Relaxed structures: Cd4Ca4As3PCl4

Biaxial strain was applied to Cd4Ca4As3PCl4 in the (0001) plane. Positive strain is tensile. The atoms and the rest of the lattice relaxed, so that the only stress is the imposed one.

Cd4Ca4As3PCl4 (P-6m2), -0.5% biaxial strain in the (0001) plane, relaxed in PBE (GPAW):
{"group": "P-6m2", "cell": {"a": 9.332, "c": 6.068}, "sites": [["As", "3k", 0.5007, 0.0013, 0.5], ["Ca", "1a", 0, 0, 0], ["Ca", "3j", 0, 0.5, 0], ["Cd", "1d", "1/3", "2/3", 0.5], ["Cd", "3k", 0.325, 0.1625, 0.5], ["Cl", "1c", "1/3", "2/3", 0], ["Cl", "3j", 0.3318, 0.1659, 0], ["P", "1b", 0, 0, 0.5]]}

Cd4Ca4As3PCl4 (P-6m2), +0.5% biaxial strain in the (0001) plane, relaxed in PBE (GPAW):
{"group": "P-6m2", "cell": {"a": 9.426, "c": 6.053}, "sites": [["As", "3k", 0.5006, 0.0012, 0.5], ["Ca", "1a", 0, 0, 0], ["Ca", "3j", 0.0001, 0.5, 0], ["Cd", "1d", "1/3", "2/3", 0.5], ["Cd", "3k", 0.3249, 0.1625, 0.5], ["Cl", "1c", "1/3", "2/3", 0], ["Cl", "3j", 0.3317, 0.1658, 0], ["P", "1b", 0, 0, 0.5]]}

Cd4Ca4As3PCl4 (P-6m2), +1% biaxial strain in the (0001) plane, relaxed in PBE (GPAW):
{"group": "P-6m2", "cell": {"a": 9.472, "c": 6.045}, "sites": [["As", "3k", 0.5006, 0.0011, 0.5], ["Ca", "1a", 0, 0, 0], ["Ca", "3j", 0.0001, 0.5, 0], ["Cd", "1d", "1/3", "2/3", 0.5], ["Cd", "3k", 0.3249, 0.1624, 0.5], ["Cl", "1c", "1/3", "2/3", 0], ["Cl", "3j", 0.3316, 0.1658, 0], ["P", "1b", 0, 0, 0.5]]}

Cd4Ca4As3PCl4 (P-6m2), +1% biaxial strain in the (0001) plane, other dimensions held, relaxed in PBE (GPAW):
{"group": "P-6m2", "cell": {"a": 9.472, "c": 6.06}, "sites": [["As", "3k", 0.5006, 0.0011, 0.5], ["Ca", "1a", 0, 0, 0], ["Ca", "3j", 0.0001, 0.5, 0], ["Cd", "1d", "1/3", "2/3", 0.5], ["Cd", "3k", 0.3248, 0.1624, 0.5], ["Cl", "1c", "1/3", "2/3", 0], ["Cl", "3j", 0.3316, 0.1658, 0], ["P", "1b", 0, 0, 0.5]]}
